Rh2PbAs (Pmc21)

This crystal was built from Rh2GeAs (Pmc21) by replacing Ge by Pb.

Method
We optimised the atoms and lattice with plane-wave r2SCAN in our DFT code, keeping the symmetry. For comparison we relaxed it with the hybrid HSE06 (our DFT code), PBEsol (our DFT code) and the machine-learned potential MACE-MPA-0.

Computing times, on virtual CPUs of a shared AMD EPYC server
Method | k-points | One run
r2SCAN (our DFT code) | 10×6×6 | 2.4 min on 1 CPU
r2SCAN (VASP) | 10×6×6 | not given
PBEsol (our DFT code) | 10×6×6 | 81 s on 1 CPU
r2SCAN+SOC (our DFT code) | 10×6×6 | 2.9 min on 2 CPUs
TM (VASP) | 10×6×6 | not given
HSE06 (our DFT code) | 8×5×5 | 64 s on 6 CPUs
HSE12 (our DFT code) | 8×5×5 | 66 s on 6 CPUs
MACE-MPA-0 | n/a | under 1 s on 1 CPU
One run is the wall time to compute the 8-atom cell from scratch, at fixed geometry with those k-points, plus any analysis of its bands, orbitals and charges, which differs between methods.

HSE06 tends to make a metal's bands too wide and its moments too large, so a GGA is often nearer to measurement. The density of states is a broadened average over interpolated bands, and can be 20% or more from the value at the Fermi level itself.

Structure
Orthorhombic, Pmc21 (No. 26), with a = 3.713 Å, b = 6.865 Å, c = 5.713 Å
Pb 2a (0, 0.656, 0.189)
As 2b (1/2, 0.136, 0.285)
Rh 2a (0, 0.029, 0.990), 2b (1/2, 0.402, 0.035)

Properties
Formation energy (eV/atom): r2SCAN gives −0.311, HSE06 gives −0.469, PBEsol gives −0.248, MACE-MPA-0 gives −0.228
Volume per atom (Å³): r2SCAN gives 18.20, HSE06 gives 17.82, PBEsol gives 17.78, MACE-MPA-0 gives 18.85
Bulk modulus (GPa): MACE-MPA-0 gives 100
Density of states at E_F (states/eV per atom): r2SCAN gives 0.30, HSE06 gives 0.18, PBEsol gives 0.31
Highest phonon at Γ (cm⁻¹): PBEsol gives 290, MACE-MPA-0 gives 247

It has no band gap in r2SCAN. It has none in HSE06 or HSE12 either.

Stability
At 0 K, PBEsol finds no imaginary vibration at the zone centre, though MACE-MPA-0 finds a vibration that is very soft or unstable.